Relaxed structures from a DFT study of interstitial Al in WS2 (P63/mmc)

They can include metastable forms and reference structures, such as a clean host or a free molecule. Learned potentials proposed many of the starting structures, and made any amorphous part.

A periodic cell (AlS36W18, charge +3), relaxed in r2SCAN+rVV10:
55
Lattice="9.5115 0 0 4.7557 8.2372 0 0 0 12.4942" pbc="T T T"
Al 0.028 0.019 0.043
S 1.569 0.908 1.636
S 4.762 0.915 1.609
S 7.951 0.912 1.62
S 3.172 3.668 1.609
S 6.353 3.669 1.604
S 9.516 3.672 1.625
S 4.764 6.432 1.618
S 7.938 6.406 1.625
S 11.095 6.407 1.623
W 3.187 1.837 3.162
W 6.325 1.834 3.161
W 9.508 1.844 3.197
W 4.753 4.559 3.16
W 7.921 4.572 3.182
W 11.102 4.572 3.18
W 6.352 7.31 3.197
W 9.512 7.327 3.179
W 12.67 7.313 3.189
S 1.605 0.926 4.733
S 4.763 0.934 4.734
S 7.916 0.924 4.733
S 3.191 3.658 4.734
S 6.332 3.656 4.733
S 9.518 3.67 4.746
S 4.758 6.393 4.733
S 7.938 6.407 4.746
S 11.099 6.408 4.743
S 3.171 1.831 7.839
S 6.332 1.832 7.838
S 4.752 4.567 7.838
S 9.51 1.846 7.851
S 7.939 4.584 7.851
S 11.081 4.584 7.852
S 6.353 7.313 7.85
S 9.51 7.304 7.852
S 12.666 7.313 7.852
W 1.599 0.925 9.391
W 4.758 0.913 9.405
W 7.917 0.927 9.389
W 3.168 3.666 9.404
W 6.35 3.667 9.403
W 9.518 3.683 9.423
W 4.76 6.395 9.388
W 7.947 6.406 9.423
W 11.087 6.404 9.427
S 3.173 1.831 10.96
S 6.332 1.833 10.959
S 9.505 1.809 10.96
S 4.754 4.565 10.959
S 7.918 4.571 10.98
S 11.1 4.572 10.977
S 6.318 7.326 10.96
S 9.51 7.325 10.976
S 12.707 7.334 10.959

A periodic cell (AlS36W18, charge +1), relaxed in r2SCAN+rVV10:
55
Lattice="9.5115 0 0 4.7557 8.2372 0 0 0 12.4942" pbc="T T T"
Al 14.263 8.234 -0.001
S 1.601 0.928 1.623
S 4.761 0.926 1.621
S 7.921 0.922 1.619
S 3.182 3.667 1.623
S 6.333 3.663 1.62
S 9.512 3.674 1.616
S 4.754 6.406 1.615
S 7.931 6.407 1.617
S 11.091 6.407 1.62
W 3.19 1.844 3.197
W 6.327 1.842 3.199
W 9.511 1.839 3.181
W 4.757 4.567 3.204
W 7.917 4.573 3.177
W 11.098 4.57 3.177
W 6.345 7.322 3.182
W 9.504 7.327 3.178
W 12.672 7.321 3.185
S 1.591 0.924 4.737
S 7.93 0.922 4.74
S 9.511 3.669 4.736
S 4.759 6.416 4.742
S 7.929 6.407 4.739
S 11.092 6.407 4.739
S 4.761 0.913 4.754
S 3.173 3.67 4.757
S 6.339 3.665 4.754
S 3.175 1.831 7.748
S 6.338 1.83 7.748
S 9.508 1.821 7.745
S 7.928 4.572 7.734
S 11.094 4.567 7.731
S 6.336 7.315 7.748
S 9.506 7.324 7.733
S 4.756 4.569 7.751
S 12.676 7.313 7.75
W 1.594 0.916 9.303
W 4.763 0.91 9.309
W 7.922 0.916 9.305
W 3.169 3.668 9.31
W 6.35 3.665 9.311
W 9.51 3.67 9.283
W 4.756 6.398 9.306
W 7.94 6.395 9.289
W 11.077 6.394 9.29
S 3.176 1.831 10.867
S 6.335 1.83 10.87
S 9.513 1.829 10.873
S 4.755 4.563 10.872
S 7.934 4.574 10.867
S 11.084 4.57 10.865
S 6.347 7.316 10.869
S 9.506 7.311 10.866
S 12.665 7.31 10.864

A periodic cell (AlS36W18, charge +2, atomic moments summing to 0.8 μB), relaxed in r2SCAN+rVV10:
55
Lattice="9.5115 0 0 4.7557 8.2372 0 0 0 12.4942" pbc="T T T"
Al 0.008 0.005 0.045
S 4.763 0.92 1.641
S 7.934 0.916 1.647
S 3.18 3.667 1.642
S 6.344 3.665 1.638
S 9.516 3.673 1.646
S 4.76 6.415 1.643
S 7.937 6.405 1.646
S 11.095 6.406 1.648
S 1.591 0.919 1.652
W 3.189 1.839 3.204
W 6.327 1.837 3.205
W 9.511 1.84 3.211
W 4.756 4.561 3.208
W 7.92 4.571 3.203
W 11.101 4.57 3.203
W 6.35 7.315 3.211
W 9.509 7.325 3.203
W 12.674 7.316 3.212
S 1.599 0.924 4.757
S 4.763 0.922 4.769
S 7.926 0.923 4.76
S 3.183 3.664 4.77
S 6.339 3.66 4.768
S 9.516 3.669 4.764
S 4.762 6.405 4.761
S 7.935 6.406 4.765
S 11.097 6.406 4.765
S 3.174 1.833 7.819
S 6.336 1.834 7.819
S 9.509 1.835 7.824
S 4.755 4.571 7.82
S 7.933 4.58 7.816
S 11.089 4.576 7.814
S 6.345 7.317 7.824
S 9.508 7.318 7.815
S 12.672 7.316 7.826
W 1.598 0.923 9.373
W 4.762 0.915 9.381
W 7.921 0.924 9.373
W 3.17 3.67 9.381
W 6.351 3.669 9.381
W 9.515 3.679 9.377
W 4.759 6.4 9.373
W 7.945 6.403 9.379
W 11.082 6.401 9.38
S 3.176 1.834 10.936
S 6.334 1.834 10.938
S 9.51 1.825 10.941
S 4.755 4.567 10.939
S 7.927 4.575 10.946
S 11.092 4.574 10.942
S 6.337 7.322 10.937
S 9.509 7.32 10.943
S 12.68 7.321 10.932

A periodic cell (AlS76W38, charge +3), relaxed in r2SCAN+rVV10:
115
Lattice="-11.0967 -8.2372 0 -12.6819 5.4914 0 -6.341 0 -12.4942" pbc="T T T"
S -15.867 -7.329 -10.931
S -23.783 -4.572 -10.931
S -20.616 -4.563 -10.934
S -17.434 -4.567 -10.928
S -14.253 -4.561 -10.932
S -25.346 -1.828 -10.934
S -22.191 -1.83 -10.933
S -19.021 -1.837 -10.931
S -15.846 -1.835 -10.928
S -12.678 -1.823 -10.928
S -9.517 -1.832 -10.929
S -23.77 0.92 -10.932
S -20.611 0.902 -10.935
S -17.429 0.899 -10.933
S -14.273 0.915 -10.928
S -11.114 0.919 -10.933
S -7.908 0.906 -10.932
S -19.022 3.681 -10.934
S -15.845 3.657 -10.929
W -17.436 -6.39 -9.352
W -14.241 -6.392 -9.378
W -25.365 -3.655 -9.368
W -22.196 -3.656 -9.372
W -19.023 -3.665 -9.369
W -15.845 -3.664 -9.367
W -12.672 -3.654 -9.37
W -23.77 -0.912 -9.372
W -20.606 -0.92 -9.372
W -17.434 -0.923 -9.37
W -14.265 -0.914 -9.367
W -11.093 -0.907 -9.367
W -7.937 -0.922 -9.353
W -22.184 1.832 -9.369
W -19.02 1.806 -9.378
W -15.857 1.83 -9.367
W -12.688 1.835 -9.369
W -9.532 1.844 -9.378
W -17.423 4.568 -9.353
S -15.837 -7.313 -7.813
S -20.615 -4.579 -7.809
S -17.435 -4.569 -7.799
S -14.253 -4.578 -7.807
S -11.089 -4.574 -7.808
S -25.359 -1.819 -7.808
S -22.191 -1.829 -7.808
S -19.023 -1.834 -7.807
S -15.848 -1.833 -7.806
S -12.677 -1.825 -7.806
S -9.514 -1.832 -7.8
S -20.597 0.911 -7.809
S -17.444 0.908 -7.807
S -14.27 0.916 -7.806
S -11.098 0.928 -7.808
S -7.938 0.924 -7.813
S -19.021 3.646 -7.813
S -15.846 3.659 -7.799
S -12.683 3.667 -7.807
S -17.435 -6.411 -4.689
S -14.272 -6.404 -4.696
S -11.097 -6.391 -4.682
S -22.18 -3.669 -4.682
S -19.02 -3.672 -4.688
S -15.848 -3.661 -4.689
S -12.674 -3.652 -4.688
S -9.52 -3.655 -4.686
S -20.603 -0.913 -4.696
S -17.44 -0.919 -4.689
S -14.27 -0.912 -4.689
S -11.095 -0.91 -4.688
S -7.927 -0.916 -4.687
S -4.758 -0.926 -4.687
S -19.029 1.829 -4.687
S -15.865 1.834 -4.687
S -12.683 1.824 -4.696
S -9.502 1.834 -4.686
S -14.281 4.569 -4.683
W -12.696 -7.314 -3.143
W -20.585 -4.589 -3.117
W -17.43 -4.58 -3.126
W -14.26 -4.575 -3.129
W -7.933 -4.577 -3.126
W -11.098 -4.55 -3.117
W -22.181 -1.823 -3.143
W -19.025 -1.837 -3.128
W -15.853 -1.83 -3.128
W -12.683 -1.821 -3.125
W -9.511 -1.824 -3.123
W -6.347 -1.833 -3.123
W -17.445 0.909 -3.125
W -14.273 0.919 -3.128
W -11.094 0.92 -3.126
W -7.921 0.912 -3.123
W -4.753 0.91 -3.127
W -15.875 3.648 -3.117
W -12.683 3.645 -3.143
S -14.273 -6.402 -1.566
S -11.098 -6.426 -1.563
S -22.211 -3.653 -1.564
S -19.003 -3.664 -1.563
S -15.845 -3.66 -1.567
S -6.348 -3.665 -1.563
S -12.689 -3.643 -1.562
S -9.506 -3.646 -1.561
S -20.601 -0.913 -1.567
S -17.44 -0.922 -1.567
S -14.272 -0.91 -1.567
S -11.097 -0.908 -1.564
S -7.926 -0.915 -1.562
S -4.771 -0.917 -1.561
S -15.864 1.817 -1.563
S -12.684 1.822 -1.567
S -9.502 1.819 -1.561
S -6.334 1.827 -1.564
S -14.251 4.585 -1.563
Al -23.766 -2.737 -0.001

A periodic cell (AlS76W38, charge +1), relaxed in r2SCAN+rVV10:
115
Lattice="-11.0967 -8.2372 0 -12.6819 5.4914 0 -6.341 0 -12.4942" pbc="T T T"
S -15.844 -7.312 -10.893
S -23.781 -4.567 -10.9
S -20.614 -4.57 -10.897
S -17.436 -4.565 -10.895
S -14.257 -4.569 -10.899
S -25.358 -1.819 -10.897
S -22.191 -1.825 -10.905
S -19.021 -1.832 -10.9
S -15.848 -1.831 -10.902
S -12.678 -1.822 -10.903
S -9.515 -1.827 -10.896
S -23.771 0.922 -10.9
S -20.603 0.913 -10.898
S -17.439 0.912 -10.898
S -14.271 0.921 -10.902
S -11.101 0.928 -10.898
S -7.93 0.924 -10.89
S -19.022 3.66 -10.892
S -15.846 3.663 -10.896
W -17.436 -6.394 -9.325
W -14.244 -6.388 -9.315
W -22.194 -3.651 -9.34
W -19.025 -3.66 -9.336
W -15.844 -3.659 -9.338
W -12.676 -3.652 -9.34
W -25.363 -3.65 -9.337
W -23.771 -0.909 -9.339
W -20.608 -0.916 -9.34
W -17.432 -0.916 -9.34
W -14.265 -0.91 -9.343
W -11.095 -0.903 -9.338
W -7.931 -0.913 -9.325
W -22.186 1.834 -9.337
W -19.02 1.811 -9.315
W -15.856 1.831 -9.338
W -12.685 1.837 -9.34
W -9.53 1.847 -9.315
W -17.43 4.577 -9.326
S -15.845 -7.314 -7.77
S -20.615 -4.563 -7.767
S -17.434 -4.565 -7.771
S -14.255 -4.561 -7.768
S -11.091 -4.569 -7.779
S -25.35 -1.822 -7.768
S -22.191 -1.826 -7.777
S -19.019 -1.83 -7.779
S -15.847 -1.828 -7.78
S -12.679 -1.821 -7.78
S -9.517 -1.827 -7.772
S -20.609 0.909 -7.769
S -17.432 0.907 -7.769
S -14.269 0.919 -7.78
S -11.108 0.924 -7.768
S -7.931 0.924 -7.769
S -19.022 3.659 -7.769
S -15.846 3.662 -7.771
S -12.684 3.668 -7.78
S -17.435 -6.413 -4.714
S -14.274 -6.407 -4.723
S -11.098 -6.404 -4.726
S -22.189 -3.67 -4.726
S -19.011 -3.67 -4.726
S -15.851 -3.665 -4.715
S -12.687 -3.652 -4.726
S -9.51 -3.654 -4.725
S -20.603 -0.919 -4.723
S -17.441 -0.925 -4.715
S -14.273 -0.918 -4.715
S -11.1 -0.916 -4.715
S -7.929 -0.92 -4.718
S -4.769 -0.924 -4.726
S -19.029 1.824 -4.716
S -15.865 1.815 -4.727
S -12.685 1.819 -4.723
S -9.504 1.818 -4.728
S -14.275 4.568 -4.725
W -12.689 -7.322 -3.168
W -20.59 -4.593 -3.179
W -17.434 -4.583 -3.154
W -14.263 -4.577 -3.157
W -11.1 -4.557 -3.179
W -7.934 -4.579 -3.157
W -22.188 -1.832 -3.17
W -19.024 -1.843 -3.156
W -15.855 -1.836 -3.152
W -12.687 -1.83 -3.154
W -9.512 -1.83 -3.155
W -6.348 -1.836 -3.155
W -17.444 0.906 -3.155
W -14.276 0.913 -3.157
W -11.094 0.915 -3.159
W -7.925 0.906 -3.155
W -4.757 0.904 -3.158
W -15.876 3.643 -3.18
W -12.683 3.648 -3.169
S -14.273 -6.409 -1.599
S -11.097 -6.405 -1.603
S -22.189 -3.67 -1.604
S -19.019 -3.673 -1.596
S -15.848 -3.667 -1.592
S -12.681 -3.657 -1.597
S -9.516 -3.659 -1.597
S -6.348 -3.668 -1.595
S -20.604 -0.918 -1.598
S -17.442 -0.924 -1.592
S -14.272 -0.915 -1.592
S -11.098 -0.913 -1.595
S -7.928 -0.921 -1.589
S -4.761 -0.927 -1.597
S -15.863 1.824 -1.595
S -12.684 1.82 -1.599
S -9.506 1.825 -1.597
S -6.338 1.821 -1.594
S -14.276 4.567 -1.602
Al -0.002 -0.001 0.001

A periodic cell (AlS76W38, charge +2, atomic moments summing to 0.8 μB), relaxed in r2SCAN+rVV10:
115
Lattice="-11.0967 -8.2372 0 -12.6819 5.4914 0 -6.341 0 -12.4942" pbc="T T T"
S -15.854 -7.323 -10.924
S -23.782 -4.571 -10.925
S -20.615 -4.568 -10.925
S -17.434 -4.567 -10.921
S -14.254 -4.566 -10.925
S -25.351 -1.825 -10.926
S -22.191 -1.829 -10.928
S -19.021 -1.836 -10.925
S -15.846 -1.834 -10.924
S -12.678 -1.823 -10.924
S -9.517 -1.831 -10.921
S -23.77 0.92 -10.925
S -20.608 0.905 -10.925
S -17.434 0.902 -10.925
S -14.272 0.916 -10.924
S -11.108 0.922 -10.925
S -7.921 0.915 -10.923
S -19.022 3.666 -10.923
S -15.845 3.657 -10.921
W -14.242 -6.392 -9.357
W -25.364 -3.653 -9.362
W -22.196 -3.656 -9.364
W -19.024 -3.664 -9.361
W -15.844 -3.663 -9.361
W -12.673 -3.654 -9.363
W -23.77 -0.911 -9.364
W -20.607 -0.92 -9.364
W -17.434 -0.923 -9.363
W -14.265 -0.914 -9.363
W -11.095 -0.907 -9.361
W -22.185 1.831 -9.361
W -19.021 1.805 -9.356
W -15.857 1.828 -9.361
W -12.688 1.835 -9.363
W -9.533 1.845 -9.356
W -17.435 -6.394 -9.35
W -7.934 -0.919 -9.35
W -17.426 4.572 -9.35
S -15.84 -7.315 -7.802
S -20.615 -4.573 -7.797
S -17.434 -4.57 -7.795
S -14.253 -4.571 -7.797
S -11.09 -4.573 -7.801
S -25.355 -1.822 -7.797
S -22.191 -1.829 -7.8
S -19.021 -1.834 -7.801
S -15.847 -1.832 -7.8
S -12.679 -1.825 -7.8
S -9.515 -1.83 -7.795
S -20.603 0.908 -7.797
S -17.439 0.904 -7.797
S -14.27 0.916 -7.8
S -11.104 0.925 -7.797
S -7.934 0.923 -7.802
S -19.021 3.65 -7.802
S -15.847 3.659 -7.795
S -12.684 3.665 -7.801
S -17.435 -6.411 -4.694
S -14.272 -6.404 -4.7
S -11.098 -6.396 -4.693
S -22.185 -3.668 -4.693
S -19.016 -3.67 -4.699
S -15.849 -3.661 -4.695
S -9.516 -3.653 -4.698
S -12.681 -3.65 -4.698
S -20.605 -0.915 -4.701
S -17.441 -0.92 -4.695
S -14.272 -0.913 -4.695
S -11.098 -0.911 -4.694
S -7.928 -0.916 -4.695
S -4.764 -0.923 -4.698
S -19.029 1.828 -4.694
S -15.866 1.826 -4.698
S -12.685 1.825 -4.701
S -9.504 1.827 -4.698
S -14.279 4.57 -4.693
W -12.693 -7.317 -3.145
W -20.586 -4.59 -3.139
W -17.431 -4.58 -3.132
W -14.262 -4.573 -3.134
W -11.099 -4.55 -3.139
W -7.934 -4.577 -3.134
W -22.185 -1.826 -3.145
W -19.025 -1.838 -3.134
W -15.854 -1.831 -3.133
W -12.685 -1.822 -3.132
W -9.513 -1.825 -3.131
W -6.349 -1.834 -3.131
W -17.446 0.909 -3.132
W -14.275 0.918 -3.134
W -11.095 0.919 -3.134
W -7.923 0.911 -3.131
W -4.755 0.908 -3.133
W -15.877 3.647 -3.139
W -12.684 3.649 -3.145
S -14.275 -6.402 -1.574
S -11.098 -6.411 -1.572
S -22.198 -3.66 -1.572
S -19.011 -3.667 -1.57
S -15.848 -3.661 -1.571
S -9.511 -3.65 -1.57
S -6.349 -3.665 -1.57
S -12.686 -3.647 -1.57
S -20.603 -0.914 -1.574
S -17.442 -0.922 -1.571
S -14.273 -0.911 -1.571
S -11.098 -0.909 -1.57
S -7.928 -0.916 -1.567
S -4.768 -0.92 -1.57
S -15.865 1.821 -1.57
S -12.685 1.822 -1.574
S -9.504 1.823 -1.57
S -6.337 1.826 -1.57
S -14.265 4.578 -1.571
Al -11.096 -8.236 -0.001

A periodic cell (AlS36W18, charge +3), relaxed in r2SCAN+rVV10:
55
Lattice="9.5115 0 0 4.7557 8.2372 0 0 0 12.4942" pbc="T T T"
Al 3.166 1.836 0.422
S 1.526 0.882 1.634
S 4.821 0.877 1.623
S 7.927 0.922 1.627
S 3.17 3.744 1.623
S 6.355 3.671 1.615
S 9.501 3.671 1.612
S 4.761 6.407 1.625
S 7.928 6.394 1.611
S 11.093 6.407 1.617
W 3.169 1.829 3.224
W 6.353 1.851 3.186
W 9.493 1.852 3.188
W 4.781 4.575 3.187
W 7.924 4.574 3.177
W 11.064 4.577 3.187
W 6.351 7.293 3.188
W 9.496 7.293 3.186
W 12.676 7.317 3.18
S 1.58 0.912 4.744
S 4.764 0.911 4.741
S 7.926 0.918 4.745
S 3.172 3.671 4.742
S 4.758 6.405 4.746
S 11.094 6.405 4.748
S 6.35 3.666 4.757
S 9.506 3.666 4.759
S 7.929 6.399 4.76
S 6.357 1.831 7.75
S 4.766 4.588 7.749
S 11.084 4.589 7.748
S 9.517 7.304 7.748
S 3.171 1.829 7.767
S 9.493 1.829 7.75
S 7.926 4.576 7.769
S 6.332 7.305 7.751
S 12.679 7.319 7.769
W 1.544 0.892 9.292
W 4.806 0.889 9.293
W 7.929 0.918 9.327
W 3.173 3.718 9.293
W 6.341 3.662 9.32
W 9.52 3.661 9.32
W 4.76 6.407 9.327
W 7.93 6.415 9.32
W 11.097 6.407 9.326
S 3.172 1.829 10.732
S 6.343 1.828 10.881
S 9.507 1.828 10.88
S 4.757 4.576 10.881
S 7.926 4.575 10.879
S 11.091 4.577 10.885
S 6.338 7.317 10.88
S 9.511 7.313 10.885
S 12.679 7.318 10.889

A periodic cell (AlS36W18, charge +3), relaxed in HSE06:
55
Lattice="9.5115 0 0 4.7557 8.2372 0 0 0 12.4942" pbc="T T T"
Al 0.019 0.013 0.044
S 1.561 0.903 1.634
S 4.76 0.912 1.617
S 7.957 0.907 1.625
S 3.169 3.667 1.616
S 6.353 3.669 1.612
S 9.515 3.67 1.632
S 4.762 6.438 1.624
S 7.935 6.406 1.632
S 11.096 6.407 1.632
W 3.185 1.836 3.155
W 6.327 1.834 3.157
W 9.509 1.845 3.198
W 4.753 4.56 3.156
W 7.923 4.573 3.179
W 11.1 4.574 3.177
W 6.352 7.311 3.196
W 9.512 7.324 3.176
W 12.672 7.315 3.191
S 1.604 0.925 4.721
S 4.761 0.934 4.718
S 7.915 0.924 4.722
S 3.189 3.656 4.718
S 6.331 3.655 4.719
S 9.516 3.671 4.736
S 4.758 6.392 4.722
S 7.937 6.405 4.735
S 11.098 6.407 4.732
S 6.333 1.834 7.849
S 4.754 4.569 7.849
S 3.173 1.833 7.851
S 9.512 1.848 7.862
S 7.94 4.585 7.866
S 11.082 4.585 7.866
S 6.355 7.315 7.862
S 9.511 7.306 7.866
S 12.667 7.314 7.863
W 1.599 0.925 9.392
W 4.759 0.916 9.408
W 7.918 0.927 9.388
W 3.171 3.666 9.407
W 6.348 3.667 9.406
W 9.518 3.68 9.428
W 4.76 6.396 9.387
W 7.945 6.406 9.428
W 11.088 6.404 9.429
S 3.174 1.832 10.953
S 6.335 1.833 10.952
S 9.507 1.802 10.959
S 4.756 4.569 10.952
S 7.918 4.571 10.973
S 11.102 4.573 10.969
S 6.313 7.331 10.957
S 9.511 7.328 10.968
S 12.71 7.337 10.954

A periodic cell (AlS36W18, charge +2, net moment 1 μB), relaxed in HSE06:
55
Lattice="9.5115 0 0 4.7557 8.2372 0 0 0 12.4942" pbc="T T T"
Al 0.008 0.005 0.045
S 6.343 3.664 1.648
S 1.59 0.918 1.662
S 4.762 0.919 1.651
S 7.933 0.915 1.657
S 3.178 3.666 1.652
S 9.515 3.672 1.656
S 4.758 6.414 1.653
S 7.936 6.404 1.657
S 11.094 6.405 1.658
W 3.19 1.839 3.204
W 6.327 1.837 3.205
W 9.511 1.84 3.211
W 4.756 4.561 3.208
W 7.92 4.571 3.203
W 11.101 4.57 3.203
W 6.35 7.315 3.211
W 9.509 7.325 3.203
W 12.674 7.316 3.212
S 1.598 0.923 4.747
S 4.762 0.921 4.759
S 7.925 0.922 4.75
S 3.181 3.663 4.76
S 6.337 3.659 4.758
S 9.515 3.668 4.754
S 4.761 6.404 4.751
S 7.934 6.405 4.755
S 11.096 6.405 4.755
S 3.175 1.834 7.829
S 6.338 1.835 7.829
S 9.511 1.836 7.834
S 4.756 4.572 7.83
S 7.934 4.581 7.826
S 11.09 4.577 7.824
S 6.346 7.318 7.835
S 9.509 7.319 7.825
S 12.674 7.317 7.836
W 1.597 0.923 9.373
W 4.762 0.915 9.381
W 7.921 0.924 9.373
W 3.17 3.67 9.381
W 6.351 3.669 9.381
W 9.515 3.679 9.377
W 4.759 6.4 9.373
W 7.945 6.403 9.379
W 11.082 6.401 9.38
S 3.177 1.835 10.926
S 6.335 1.835 10.928
S 9.511 1.826 10.931
S 4.757 4.568 10.929
S 7.929 4.576 10.936
S 11.093 4.575 10.932
S 6.338 7.323 10.927
S 9.51 7.321 10.932
S 12.681 7.322 10.922

A periodic cell (AlS36W18, charge +1), relaxed in HSE06:
55
Lattice="9.5115 0 0 4.7557 8.2372 0 0 0 12.4942" pbc="T T T"
S 1.601 0.927 1.635
S 4.76 0.926 1.635
S 7.919 0.921 1.631
S 3.182 3.666 1.636
S 6.332 3.663 1.633
S 9.511 3.674 1.629
S 4.754 6.406 1.626
S 7.932 6.406 1.631
S 11.09 6.406 1.634
W 3.187 1.842 3.196
W 6.327 1.841 3.197
W 9.509 1.837 3.179
W 4.756 4.567 3.203
W 7.916 4.572 3.177
W 11.097 4.569 3.177
W 6.342 7.321 3.179
W 9.503 7.327 3.179
W 12.673 7.321 3.182
S 1.589 0.923 4.725
S 4.76 0.914 4.741
S 7.929 0.922 4.727
S 3.173 3.67 4.743
S 6.337 3.664 4.741
S 9.511 3.667 4.723
S 4.758 6.415 4.729
S 7.928 6.407 4.726
S 11.092 6.406 4.725
S 7.929 4.573 7.747
S 11.093 4.567 7.745
S 9.507 7.323 7.747
S 3.175 1.831 7.762
S 6.339 1.83 7.762
S 9.508 1.822 7.758
S 4.756 4.57 7.764
S 6.337 7.315 7.76
S 12.677 7.314 7.763
W 1.593 0.916 9.306
W 4.763 0.911 9.309
W 7.925 0.916 9.308
W 3.17 3.668 9.31
W 6.351 3.666 9.31
W 9.511 3.67 9.285
W 4.758 6.4 9.309
W 7.94 6.396 9.29
W 11.08 6.395 9.291
S 3.177 1.831 10.854
S 6.335 1.831 10.857
S 9.513 1.831 10.861
S 4.756 4.563 10.858
S 7.935 4.575 10.854
S 11.085 4.571 10.852
S 6.348 7.317 10.857
S 9.507 7.311 10.853
S 12.666 7.311 10.852
Al 14.264 8.235 12.492

A periodic cell (AlS36W18, charge +3), relaxed in DD-RSH-CAM:
55
Lattice="9.5115 0 0 4.7557 8.2372 0 0 0 12.4942" pbc="T T T"
Al 0.019 0.013 0.044
S 1.562 0.904 1.635
S 4.761 0.912 1.615
S 7.957 0.908 1.626
S 3.17 3.668 1.614
S 6.353 3.669 1.61
S 9.515 3.671 1.631
S 4.763 6.438 1.624
S 7.936 6.406 1.631
S 11.096 6.407 1.63
W 3.185 1.837 3.156
W 6.326 1.834 3.158
W 9.509 1.845 3.199
W 4.753 4.56 3.157
W 7.923 4.573 3.18
W 11.1 4.573 3.178
W 6.353 7.311 3.198
W 9.512 7.324 3.178
W 12.672 7.315 3.192
S 1.604 0.926 4.725
S 4.761 0.934 4.723
S 7.915 0.925 4.726
S 3.19 3.656 4.722
S 6.332 3.655 4.723
S 9.517 3.671 4.74
S 4.758 6.392 4.726
S 7.938 6.406 4.739
S 11.098 6.407 4.736
S 3.173 1.832 7.847
S 6.333 1.833 7.846
S 4.754 4.568 7.845
S 9.511 1.848 7.859
S 7.94 4.585 7.861
S 11.081 4.585 7.862
S 6.355 7.314 7.858
S 9.511 7.305 7.862
S 12.666 7.314 7.859
W 1.599 0.925 9.391
W 4.758 0.915 9.406
W 7.918 0.927 9.387
W 3.17 3.666 9.406
W 6.348 3.667 9.405
W 9.518 3.681 9.427
W 4.76 6.395 9.386
W 7.946 6.406 9.426
W 11.087 6.404 9.428
S 3.174 1.832 10.954
S 6.334 1.833 10.954
S 9.506 1.802 10.958
S 4.755 4.568 10.953
S 7.918 4.571 10.974
S 11.102 4.572 10.97
S 6.313 7.33 10.957
S 9.511 7.327 10.969
S 12.709 7.336 10.953

A periodic cell (AlS36W18, charge +2, net moment 1 μB), relaxed in DD-RSH-CAM:
55
Lattice="9.5115 0 0 4.7557 8.2372 0 0 0 12.4942" pbc="T T T"
Al 0.007 0.005 0.045
S 4.762 0.919 1.646
S 3.178 3.666 1.646
S 6.344 3.665 1.642
S 9.515 3.672 1.65
S 4.76 6.419 1.648
S 1.587 0.916 1.657
S 7.937 0.914 1.651
S 7.936 6.405 1.65
S 11.095 6.406 1.652
W 3.188 1.839 3.2
W 6.328 1.837 3.201
W 9.511 1.84 3.21
W 4.757 4.562 3.203
W 7.922 4.572 3.2
W 11.1 4.571 3.2
W 6.35 7.315 3.21
W 9.51 7.324 3.2
W 12.674 7.316 3.21
S 1.599 0.923 4.747
S 4.763 0.922 4.756
S 7.925 0.922 4.75
S 3.182 3.663 4.757
S 6.338 3.659 4.756
S 9.516 3.668 4.754
S 4.761 6.404 4.751
S 7.934 6.406 4.755
S 11.096 6.406 4.755
S 3.175 1.834 7.83
S 6.337 1.834 7.829
S 9.51 1.836 7.834
S 4.756 4.572 7.83
S 7.934 4.581 7.828
S 11.089 4.577 7.827
S 6.346 7.318 7.835
S 9.509 7.318 7.828
S 12.673 7.317 7.836
W 1.598 0.924 9.375
W 4.761 0.916 9.384
W 7.921 0.924 9.374
W 3.171 3.669 9.384
W 6.35 3.668 9.384
W 9.515 3.678 9.381
W 4.759 6.4 9.374
W 7.944 6.403 9.383
W 11.084 6.401 9.384
S 3.176 1.834 10.932
S 6.335 1.834 10.934
S 9.511 1.821 10.937
S 4.756 4.568 10.934
S 7.927 4.575 10.942
S 11.094 4.574 10.938
S 6.334 7.325 10.933
S 9.509 7.321 10.938
S 12.684 7.323 10.928

A periodic cell (AlS36W18, charge +1), relaxed in DD-RSH-CAM:
55
Lattice="9.5115 0 0 4.7557 8.2372 0 0 0 12.4942" pbc="T T T"
Al 14.263 8.234 -0.001
S 1.6 0.927 1.635
S 4.76 0.926 1.633
S 7.92 0.921 1.63
S 3.181 3.666 1.634
S 6.332 3.662 1.632
S 9.511 3.674 1.627
S 4.753 6.406 1.626
S 7.931 6.406 1.629
S 11.09 6.406 1.632
W 3.19 1.844 3.198
W 6.327 1.842 3.199
W 9.511 1.84 3.182
W 4.757 4.567 3.204
W 7.917 4.573 3.177
W 11.098 4.57 3.177
W 6.346 7.322 3.182
W 9.505 7.327 3.178
W 12.673 7.321 3.185
S 1.59 0.923 4.726
S 4.76 0.913 4.742
S 7.929 0.922 4.728
S 3.172 3.67 4.745
S 6.338 3.664 4.742
S 9.51 3.668 4.725
S 4.758 6.415 4.731
S 7.928 6.407 4.728
S 11.091 6.406 4.727
S 7.929 4.573 7.746
S 11.094 4.567 7.742
S 9.507 7.324 7.745
S 3.176 1.832 7.76
S 6.339 1.831 7.76
S 9.509 1.822 7.757
S 4.756 4.57 7.763
S 6.337 7.315 7.759
S 12.677 7.314 7.762
W 1.594 0.916 9.303
W 4.762 0.91 9.309
W 7.921 0.916 9.305
W 3.169 3.667 9.31
W 6.349 3.664 9.311
W 9.51 3.67 9.283
W 4.756 6.397 9.306
W 7.939 6.395 9.289
W 11.076 6.393 9.29
S 3.177 1.831 10.855
S 6.336 1.831 10.859
S 9.514 1.83 10.862
S 4.756 4.564 10.86
S 7.935 4.575 10.856
S 11.085 4.571 10.854
S 6.348 7.317 10.857
S 9.507 7.312 10.855
S 12.666 7.311 10.852
